Relaxed structures: NbPt2Si3

In NbPt2Si3, one Nb atom in 4 was replaced by Ti, Hf or Ta. All runs used one cell of 24 atoms, in which the atoms and the lattice relaxed.

Ti substituting for Nb in NbPt2Si3 (Pmc21), 1 in 4, relaxed in r2SCAN:
24
Lattice="-3.5571 -0.008 -5.4995 3.5571 -0.008 -5.4995 0 -9.3599 -0.0135" pbc="T T T"
Nb 0 -3.721 -10.987
Si 0 -8.233 -9.103
Nb 0 -5.671 -8.261
Pt 0 -2.65 -8.2
Si -1.788 -4.042 -7.35
Si 1.788 -4.042 -7.35
Si -1.765 -7.336 -7.238
Si 1.765 -7.336 -7.238
Si 0 -1.166 -6.319
Pt -1.773 -9.076 -5.508
Pt 1.773 -9.076 -5.508
Pt 0 -6.712 -5.511
Ti 0 -3.694 -5.469
Si -1.78 -5.343 -4.626
Si 1.78 -5.343 -4.626
Si -1.786 -2.045 -4.47
Si 1.786 -2.045 -4.47
Si 0 -8.21 -3.616
Pt 0 -2.641 -2.777
Nb 0 -5.66 -2.738
Pt -1.774 -0.297 -2.744
Pt 1.774 -0.297 -2.744
Si 0 -1.143 -0.857
Pt 0 -6.73 -0.011

Ti substituting for Nb in NbPt2Si3 (Pmc21), 1 in 4, relaxed in PBEsol:
24
Lattice="-3.5546 -0.0057 -5.4663 3.5546 -0.0057 -5.4663 0 -9.2812 -0.0097" pbc="T T T"
Nb 0 -3.688 -10.927
Si 0 -8.172 -9.053
Nb 0 -5.617 -8.215
Pt 0 -2.629 -8.169
Pt -1.781 -0.32 -8.168
Pt 1.781 -0.32 -8.168
Si -1.782 -4.011 -7.296
Si 1.782 -4.011 -7.296
Si -1.765 -7.261 -7.196
Si 1.765 -7.261 -7.196
Si 0 -1.141 -6.289
Pt 0 -6.647 -5.486
Pt -1.773 -8.977 -5.444
Pt 1.773 -8.977 -5.444
Ti 0 -3.668 -5.449
Si -1.775 -5.283 -4.59
Si 1.775 -5.283 -4.59
Si -1.781 -2.039 -4.449
Si 1.781 -2.039 -4.449
Si 0 -8.151 -3.595
Pt 0 -2.627 -2.769
Nb 0 -5.608 -2.726
Si 0 -1.124 -0.855
Pt 0 -6.663 -0.019

Hf substituting for Nb in NbPt2Si3 (Pmc21), 1 in 4, relaxed in r2SCAN:
24
Lattice="-3.5748 -0.0023 -5.5206 3.5748 -0.0023 -5.5206 0 -9.4209 -0.0038" pbc="T T T"
Nb 0 -3.747 -11.034
Si 0 -8.277 -9.121
Nb 0 -5.71 -8.265
Pt -1.786 -0.286 -8.269
Pt 1.786 -0.286 -8.269
Pt 0 -2.648 -8.236
Si -1.832 -4.048 -7.441
Si 1.832 -4.048 -7.441
Si -1.767 -7.375 -7.242
Si 1.767 -7.375 -7.242
Si 0 -1.113 -6.369
Pt -1.787 -9.123 -5.515
Pt 1.787 -9.123 -5.515
Pt 0 -6.776 -5.517
Hf 0 -3.731 -5.47
Si -1.826 -5.437 -4.617
Si 1.826 -5.437 -4.617
Si -1.848 -2.008 -4.48
Si 1.848 -2.008 -4.48
Si 0 -8.267 -3.615
Pt 0 -2.626 -2.788
Nb 0 -5.716 -2.741
Si 0 -1.14 -0.853
Pt 0 -6.8 -0.002

Hf substituting for Nb in NbPt2Si3 (Pmc21), 1 in 4, relaxed in PBEsol:
24
Lattice="-3.5743 -0.0031 -5.4868 3.5743 -0.0031 -5.4868 0 -9.3374 -0.0051" pbc="T T T"
Nb 0 -3.72 -10.973
Si 0 -8.216 -9.073
Nb 0 -5.656 -8.223
Pt 0 -2.63 -8.2
Pt -1.787 -0.307 -8.193
Pt 1.787 -0.307 -8.193
Si -1.827 -4.022 -7.386
Si 1.827 -4.022 -7.386
Si -1.769 -7.301 -7.206
Si 1.769 -7.301 -7.206
Si 0 -1.09 -6.334
Pt -1.79 -9.022 -5.456
Pt 1.79 -9.022 -5.456
Pt 0 -6.713 -5.496
Hf 0 -3.702 -5.45
Si -1.821 -5.38 -4.588
Si 1.821 -5.38 -4.588
Si -1.845 -2.006 -4.457
Si 1.845 -2.006 -4.457
Si 0 -8.207 -3.597
Pt 0 -2.609 -2.779
Nb 0 -5.661 -2.733
Si 0 -1.121 -0.851
Pt 0 -6.728 -0.017

Ta substituting for Nb in NbPt2Si3 (Pmc21), 1 in 4, relaxed in r2SCAN:
24
Lattice="-3.5543 -0.0007 -5.518 3.5543 -0.0007 -5.518 0 -9.358 -0.0013" pbc="T T T"
Pt 0 -6.733 -11.034
Nb 0 -3.709 -11.021
Si 0 -8.208 -9.125
Nb 0 -5.65 -8.262
Pt 0 -2.627 -8.266
Si -1.779 -4.023 -7.369
Si 1.779 -4.023 -7.369
Si -1.778 -7.322 -7.248
Si 1.778 -7.322 -7.248
Si 0 -1.156 -6.358
Pt -1.776 -9.076 -5.522
Pt 1.776 -9.076 -5.522
Pt 0 -6.728 -5.517
Ta 0 -3.706 -5.498
Si -1.78 -5.342 -4.607
Si 1.78 -5.342 -4.607
Si -1.781 -2.037 -4.49
Si 1.781 -2.037 -4.49
Si 0 -8.203 -3.61
Pt 0 -2.63 -2.759
Pt -1.775 -0.284 -2.762
Pt 1.775 -0.284 -2.762
Nb 0 -5.647 -2.748
Si 0 -1.153 -0.849

Ta substituting for Nb in NbPt2Si3 (Pmc21), 1 in 4, relaxed in PBEsol:
24
Lattice="-3.5547 -0.0009 -5.4824 3.5547 -0.0009 -5.4824 0 -9.2811 -0.0016" pbc="T T T"
Nb 0 -3.682 -10.957
Si 0 -8.152 -9.071
Nb 0 -5.602 -8.216
Pt 0 -2.614 -8.226
Pt -1.779 -0.304 -8.199
Pt 1.779 -0.304 -8.199
Si -1.78 -3.996 -7.322
Si 1.78 -3.996 -7.322
Si -1.778 -7.251 -7.205
Si 1.778 -7.251 -7.205
Si 0 -1.131 -6.324
Pt -1.777 -8.98 -5.46
Pt 1.777 -8.98 -5.46
Pt 0 -6.666 -5.493
Ta 0 -3.679 -5.47
Si -1.781 -5.294 -4.575
Si 1.781 -5.294 -4.575
Si -1.783 -2.029 -4.464
Si 1.783 -2.029 -4.464
Si 0 -8.149 -3.592
Pt 0 -2.615 -2.753
Nb 0 -5.599 -2.736
Si 0 -1.131 -0.848
Pt 0 -6.668 -0.01
